Computed properties of Re3Pd5 (Cmmm)

Re3Pd5 was built from Mn3Pd5 (Cmmm) by replacing Mn by Re.

PBEsol: plane-wave DFT, gave the structure
HSE06: hybrid DFT, at the PBEsol geometry
MACE-MPA-0: machine-learned potential, relaxed for itself
r2SCAN: meta-GGA DFT, relaxed for itself

Computing times, on virtual CPUs of a shared AMD EPYC server
Method | k-points | One run
PBEsol | 8×6×3 | 2.3 min on 1 CPU
r2SCAN | 8×6×3 | 42 s on 2 CPUs
HSE06 | 8×6×3 | 86 s on 12 CPUs
MACE-MPA-0 | n/a | under 1 s on 1 CPU
PBEsol+DMFT (w2dynamics) | 10×6×6 | not given
One run is the wall time to compute the 16-atom cell from scratch, at fixed geometry with those k-points, plus any analysis of its bands, orbitals and charges, which differs between methods. DMFT's k-points and times are for primitive cells, which can have fewer atoms, and one run covers its bands and all the iterations of its loop.

HSE06 tends to make a metal's bands too wide and its moments too large, so a GGA is often nearer to measurement. The density of states is a broadened average over interpolated bands, and can be 20% or more from the value at the Fermi level itself.

data_Re3Pd5
_symmetry_space_group_name_H-M 'Cmmm'
_symmetry_Int_Tables_number 65
_cell_length_a 7.66
_cell_length_b 7.957
_cell_length_c 3.786
_cell_angle_alpha 90
_cell_angle_beta 90
_cell_angle_gamma 90
loop_
_atom_site_label
_atom_site_fract_x
_atom_site_fract_y
_atom_site_fract_z
Re1 0 0 0
Re2 0.237 0 0.5
Pd1 0 0.5 0
Pd2 0.25 0.25 0
Pd3 0 0.2513 0.5

At 0 K, MACE-MPA-0 finds no imaginary vibration in a supercell of 64 atoms. In PBEsol it is unstable against its elements.

Formation energy (eV/atom): PBEsol gives 0.187, MACE-MPA-0 gives 0.167, r2SCAN gives 0.239
Volume per atom (Å³): PBEsol gives 14.42, MACE-MPA-0 gives 15.07, r2SCAN gives 14.68
Bulk modulus (GPa): MACE-MPA-0 gives 232
Density of states within 0.4 eV of E_F (states/eV per atom): PBEsol gives 1.16, HSE06 gives 0.85, r2SCAN gives 1.12

It has no band gap in PBEsol, and the states at the Fermi level are mainly Re d and Pd d. It has none in HSE06 either. Dynamical mean-field theory (PBEsol+DMFT in w2dynamics; U = 5.1 eV and J = 0.7 eV on Pd d) describes the paramagnet at 600 K. Such results depend on U and J. The paramagnet is a Fermi liquid. It has a mass enhancement of 1.0 and no large unscreened d moment.